Trigonal PbIn2ZrO6 from first principles

PbIn2ZrO6 was derived from PbAl2HfO6 (R32; itself made from LaAlO3 by substitution) by replacing Hf by Zr, then replacing Al by In.

VASP relaxed the cell in r2SCAN, with PBE PAW potentials (O, Zr_sv, In_d, Pb_d), a 520 eV cutoff, Gaussian smearing of 0.02 eV. That geometry also served for the hybrid HSE06@PBE (GPAW). A copy was also relaxed with PBE (VASP).

Computing times, on virtual CPUs of a shared server
Method | k-points | One run
r2SCAN (VASP) | 6×6×6 | not given
r2SCAN (GPAW) | 6×6×6 | 6 min on 6 CPUs
PBE (VASP) | 6×6×6 | not given
TPSS (VASP) | 6×6×6 | not given
HSE06@PBE (GPAW) | 4×4×4 | 13 min on 4 CPUs
One run is the wall time to compute the 10-atom cell from scratch, at fixed geometry with those k-points, plus any analysis of its bands, orbitals and charges, which differs between methods.

A machine-learned potential finds that this structure, once disturbed, distorts and gains at least 162 meV per atom. Spin-orbit coupling is left out of the properties listed below, though the crystal holds Pb. In r2SCAN, the valence edge lies off the points of symmetry and was only roughly located, which at times puts the hole mass 10% or more off.

The crystal is trigonal, R32 (No. 155, hexagonal axes), with a = 5.794 Å, c = 14.016 Å. Its sites are O 9d (0, 0.4103, 0), 9e (0, 0.6543, 1/2); In 6c (0, 0, 0.2503); Zr 3b (0, 0, 1/2); Pb 3a (0, 0, 0). Zr has 3 O at 2.00 Å; In has 6 O at 2.10 to 2.23 Å; Pb has 3 O at 2.38 Å.

At 0 K, the machine-learned potential SevenNet-l3i5+D3(BJ) finds it unstable, with imaginary vibration at the zone centre (down to 249i cm⁻¹).

Property | Method and value
Band gap (eV) | r2SCAN gives 2.28, HSE06@PBE gives 3.28, PBE gives 1.76
Formation energy (eV/atom) | r2SCAN gives −2.037, PBE gives −1.771
Volume per atom (Å³) | r2SCAN gives 13.58, PBE gives 14.05
Harmonic-mean electron mass (m_e) | r2SCAN gives 0.858, PBE gives 0.907
Harmonic-mean hole mass (m_e) | r2SCAN gives 2.05, PBE gives 2.12

In r2SCAN the gap is indirect; the valence edge is mainly O p and Pb s; the conduction edge is mainly Zr d and In s.